Relaxed structures: HoS

Films of HoS with (110) faces were cut to different thicknesses. Each has the bulk's composition, and bare surfaces. The in-plane lattice was held at the bulk's, and all atoms relaxed.

HoS (Fm-3m), spin-polarized, relaxed in PBE (VASP):
{"group": "Fm-3m", "cell": {"a": 5.577}, "sites": [["Ho", "4a", 0, 0, 0], ["S", "4b", 0, 0, 0.5]]}

HoS (Fm-3m), spin-polarized, relaxed in r2SCAN (VASP):
{"group": "Fm-3m", "cell": {"a": 5.519}, "sites": [["Ho", "4a", 0, 0, 0], ["S", "4b", 0, 0, 0.5]]}

The (110) surface of HoS (Fm-3m), 3.9 Å film, spin-polarized, relaxed in PBE (VASP):
4
Lattice="3.9439 0 0 0 5.5775 0 0 0 14.972" pbc="T T F"
S 1.972 0 6.427
Ho 1.972 2.789 6.756
Ho 0 0 8.216
S 0 2.789 8.545
